Relaxed structures: KBaI3

The crystal structure of KBaI3 was changed from P4/mbm to R-3 or P21/m. The composition was held, and the atoms and the lattice relaxed within each structure's symmetry.

KBaI3 (P4/mbm), unstable to distortion according to a learned potential, relaxed in r2SCAN (VASP):
{"group": "P4/mbm", "cell": {"a": 9.068, "c": 6.685}, "sites": [["Ba", "2b", 0, 0, 0.5], ["I", "2a", 0, 0, 0], ["I", "4h", 0.1589, 0.3411, 0.5], ["K", "2d", 0, 0.5, 0]]}

KBaI3 (P4/mbm), unstable to distortion according to a learned potential, relaxed in PBE (Quantum ESPRESSO):
{"group": "P4/mbm", "cell": {"a": 9.106, "c": 6.7}, "sites": [["Ba", "2b", 0, 0, 0.5], ["I", "2a", 0, 0, 0], ["I", "4h", 0.1582, 0.3418, 0.5], ["K", "2d", 0, 0.5, 0]]}

KBaI3 (P4/mbm), unstable to distortion according to a learned potential, relaxed in WC (SIESTA):
{"group": "P4/mbm", "cell": {"a": 8.871, "c": 6.588}, "sites": [["Ba", "2b", 0, 0, 0.5], ["I", "2a", 0, 0, 0], ["I", "4h", 0.156, 0.344, 0.5], ["K", "2d", 0, 0.5, 0]]}

KBaI3 (R-3), relaxed in PBE (Quantum ESPRESSO):
{"group": "R-3", "cell": {"a": 8.902, "c": 23.582}, "sites": [["Ba", "6c", 0, 0, 0.3472], ["I", "18f", 0.0145, 0.3048, 0.2509], ["K", "6c", 0, 0, 0.1446]]}

KBaI3 (R-3), relaxed in WC (SIESTA):
{"group": "R-3", "cell": {"a": 8.873, "c": 21.807}, "sites": [["Ba", "6c", 0, 0, 0.3532], ["I", "18f", 0.0155, 0.72, 0.2484], ["K", "6c", 0, 0, 0.1359]]}

KBaI3 (Pnma), relaxed in PBE (Quantum ESPRESSO):
{"group": "Pnma", "cell": {"a": 9.323, "b": 12.709, "c": 8.63}, "sites": [["Ba", "4a", 0, 0, 0], ["I", "4c", 0.0655, 0.75, 0.8499], ["I", "8d", 0.1886, 0.5783, 0.3202], ["K", "4c", 0.0898, 0.25, 0.5361]]}

KBaI3 (Pnma), relaxed in WC (SIESTA):
{"group": "Pnma", "cell": {"a": 9.263, "b": 12.346, "c": 8.226}, "sites": [["Ba", "4a", 0, 0, 0], ["I", "4c", 0.0691, 0.75, 0.8426], ["I", "8d", 0.1842, 0.5794, 0.3318], ["K", "4c", 0.1012, 0.25, 0.544]]}
